Crystal record: WMoRuB2 (Cmmm)

WMoRuB2 was built from WMoFeB2 (Cmmm; itself made from Mo2MnB2 by substitution) by replacing Fe by Ru.

VASP relaxed the cell in PBEsol, with PBE PAW potentials (B, Mo_sv, Ru_pv, W_sv), a 520 eV cutoff, Gaussian smearing of 0.1 eV. A copy was also relaxed with the machine-learned potential SevenNet-l3i5.

Computing times, on virtual CPUs of a shared server
Method | k-points | One run
PBEsol (VASP) | 5×5×10 | not given
r2SCAN (Quantum ESPRESSO) | 5×5×10 | 6.2 min on 16 CPUs
SevenNet-l3i5 | n/a | 1.3 s on 1 CPU
One run is the wall time to compute the 10-atom cell from scratch, at fixed geometry with those k-points, plus any analysis of its bands, orbitals and charges, which differs between methods.

A machine-learned potential finds that this structure, once disturbed, distorts and gains at least 53 meV per atom. The density of states is a broadened average over interpolated bands, and can be 20% or more from the value at the Fermi level itself.

data_WMoRuB2
_symmetry_space_group_name_H-M 'Cmmm'
_symmetry_Int_Tables_number 65
_cell_length_a 8.35
_cell_length_b 8.362
_cell_length_c 3.128
_cell_angle_alpha 90
_cell_angle_beta 90
_cell_angle_gamma 90
loop_
_atom_site_label
_atom_site_fract_x
_atom_site_fract_y
_atom_site_fract_z
B1 0.3872 0 0
B2 0 0.113 0
Ru1 0.25 0.25 0
Mo1 0.1713 0 0.5
W1 0 0.328 0.5

Property | PBEsol | SevenNet-l3i5
Formation energy (eV/atom) | −0.316 | −0.313
Volume per atom (Å³) | 10.92 | 11.29
Bulk modulus (GPa) | n/a | 341
Density of states at E_F (states/eV per atom) | 0.73 | n/a

It has no band gap in PBEsol, and the states at the Fermi level are mainly Ru d and Mo d.

At 0 K, SevenNet-l3i5 finds it unstable, with imaginary vibration in a supercell of 20 atoms (down to 65i cm⁻¹).